Ca4Ru3IrGa2Si2 (Fmm2)

Ca4Ru3IrGa2Si2 was derived from Ca2Ir2GaSi (P4mm) by replacing 75% of the Ir by Ru in an ordered pattern.

How was it computed?
We optimised the atoms and lattice with plane-wave r2SCAN in our DFT code, keeping the symmetry. For comparison we relaxed it with PBEsol (our DFT code) and the machine-learned potential PET-MAD-S 1.6.

Computing times, on virtual CPUs of a shared AMD EPYC server
Method | k-points | One run
r2SCAN (our DFT code) | 5×5×5 | 1.8 min on 1 CPU
PBEsol (our DFT code) | 5×5×5 | 66 s on 1 CPU
r2SCAN+rVV10 (VASP) | 5×5×5 | not given
PET-MAD-S 1.6 | n/a | under 1 s on 1 CPU
One run is the wall time to compute the 12-atom cell from scratch, at fixed geometry with those k-points, plus any analysis of its bands, orbitals and charges, which differs between methods.

The density of states is a broadened average over interpolated bands, and can be 20% or more from the value at the Fermi level itself.

Where are the atoms?
Orthorhombic, Fmm2 (No. 42), with a = 8.609 Å, b = 8.611 Å, c = 13.361 Å
Si 8d (0.252, 0, 0.3304)
Ca 8c (0, 0.251, 0.2549), 8d (1/4, 0, 0.0686)
Ga 8c (0, 0.248, 0.0044)
Ru 8b (1/4, 1/4, 0.4080), 4a (0, 0, 0.9085)
Ir 4a (0, 0, 0.4076)

What is known of its stability?
At 0 K, r2SCAN finds no imaginary vibration at the zone centre. Its r2SCAN energy of mixing from Ca2Ir2GaSi and Ca2Ru2GaSi in the P4mm structure is −12 meV/atom.

What does the calculation predict?
Property | r2SCAN | PBEsol | PET-MAD-S 1.6
Formation energy (eV/atom) | −0.632 | −0.564 | −0.616
Volume per atom (Å³) | 20.63 | 20.22 | 20.97
Bulk modulus (GPa) | n/a | 62 | 47
Density of states within 0.4 eV of E_F (states/eV per atom) | 0.47 | 0.53 | n/a
Shear modulus (GPa) | n/a | 36 | 36
Debye temperature from elasticity (K) | n/a | 302 | 302

It has no band gap in r2SCAN.